Relaxed structures: RbZn4As3

Biaxial strain was applied to RbZn4As3 in the (001) plane. Positive strain is tensile. The atoms and the rest of the lattice relaxed, so that the only stress is the imposed one.

RbZn4As3 (P4/mmm), relaxed in LDA (GPAW):
{"group": "P4/mmm", "cell": {"a": 4.069, "c": 10.021}, "sites": [["As", "1a", 0, 0, 0], ["As", "2h", 0.5, 0.5, 0.2965], ["Rb", "1b", 0, 0, 0.5], ["Zn", "4i", 0, 0.5, 0.1592]]}

RbZn4As3 (P4/mmm), -0.5% biaxial strain in the (001) plane, relaxed in PBEsol (VASP):
{"group": "P4/mmm", "cell": {"a": 4.114, "c": 10.256}, "sites": [["As", "1a", 0, 0, 0], ["As", "2h", 0.5, 0.5, 0.2942], ["Rb", "1b", 0, 0, 0.5], ["Zn", "4i", 0, 0.5, 0.1582]]}

RbZn4As3 (P4/mmm), +0.5% biaxial strain in the (001) plane, relaxed in PBEsol (VASP):
{"group": "P4/mmm", "cell": {"a": 4.155, "c": 10.173}, "sites": [["As", "1a", 0, 0, 0], ["As", "2h", 0.5, 0.5, 0.2933], ["Rb", "1b", 0, 0, 0.5], ["Zn", "4i", 0, 0.5, 0.158]]}

RbZn4As3 (P4/mmm), +1% biaxial strain in the (001) plane, relaxed in PBEsol (VASP):
{"group": "P4/mmm", "cell": {"a": 4.176, "c": 10.121}, "sites": [["As", "1a", 0, 0, 0], ["As", "2h", 0.5, 0.5, 0.2931], ["Rb", "1b", 0, 0, 0.5], ["Zn", "4i", 0, 0.5, 0.158]]}

RbZn4As3 (P4/mmm), +1% biaxial strain in the (001) plane, relaxed in LDA (GPAW):
{"group": "P4/mmm", "cell": {"a": 4.11, "c": 9.918}, "sites": [["As", "1a", 0, 0, 0], ["As", "2h", 0.5, 0.5, 0.2961], ["Rb", "1b", 0, 0, 0.5], ["Zn", "4i", 0, 0.5, 0.1592]]}

RbZn4As3 (P4/mmm), +1% biaxial strain in the (001) plane, relaxed in r2SCAN (GPAW):
{"group": "P4/mmm", "cell": {"a": 4.187, "c": 10.326}, "sites": [["As", "1a", 0, 0, 0], ["As", "2h", 0.5, 0.5, 0.2885], ["Rb", "1b", 0, 0, 0.5], ["Zn", "4i", 0, 0.5, 0.1576]]}

RbZn4As3 (P4/mmm), +1% biaxial strain in the (001) plane, other dimensions held, relaxed in PBEsol (VASP):
{"group": "P4/mmm", "cell": {"a": 4.176, "c": 10.218}, "sites": [["As", "1a", 0, 0, 0], ["As", "2h", 0.5, 0.5, 0.2912], ["Rb", "1b", 0, 0, 0.5], ["Zn", "4i", 0, 0.5, 0.1571]]}
